Crystal record: Ag3In3BiSb (Pm)

This crystal was modelled from Ag3In3SnSb (Pm; itself made from Ag3Sn by substitution) by replacing Sn by Bi.

Method
We optimised the atoms and lattice with plane-wave r2SCAN in VASP, keeping the symmetry. For comparison we relaxed it with PBE (VASP) and the machine-learned potential PET-MAD-S 1.6.

Computing times, on virtual CPUs of a shared server
Method | k-points | One run
r2SCAN (VASP) | 5×8×6 | not given
r2SCAN (GPAW) | 5×8×6 | 5 min on 8 CPUs
PBE (VASP) | 5×8×6 | not given
LAK (VASP) | 5×8×6 | not given
PET-MAD-S 1.6 | n/a | under 1 s on 1 CPU
One run is the wall time to compute the 8-atom cell from scratch, at fixed geometry with those k-points, plus any analysis of its bands, orbitals and charges, which differs between methods.

The density of states is a broadened average over interpolated bands, and can be 20% or more from the value at the Fermi level itself.

Structure
The crystal is monoclinic, Pm (No. 6), with a = 5.694 Å, b = 4.485 Å, c = 7.760 Å, β = 94.2°. Its sites are Ag 1b (0.049, 1/2, 0.170), 1a (0.483, 0, 0.702), 1b (0.213, 1/2, 0.814); In 1a (0.318, 0, 0.072), 1a (0.794, 0, 0.282), 1b (0.720, 1/2, 0.890); Bi 1b (0.448, 1/2, 0.423); Sb 1a (0.975, 0, 0.647).

Properties
Method | Formation energy (eV/atom) | Volume per atom (Å³) | Bulk modulus (GPa) | Density of states at E_F (states/eV per atom)
r2SCAN | 0.047 | 24.71 | n/a | 0.41
PBE | 0.044 | 25.40 | n/a | 0.44
PET-MAD-S 1.6 | 0.036 | 24.58 | 51 | n/a

It has no band gap in r2SCAN.

Stability
At 0 K, PET-MAD-S 1.6 finds a vibration that is very soft or unstable. In r2SCAN it is unstable against its elements.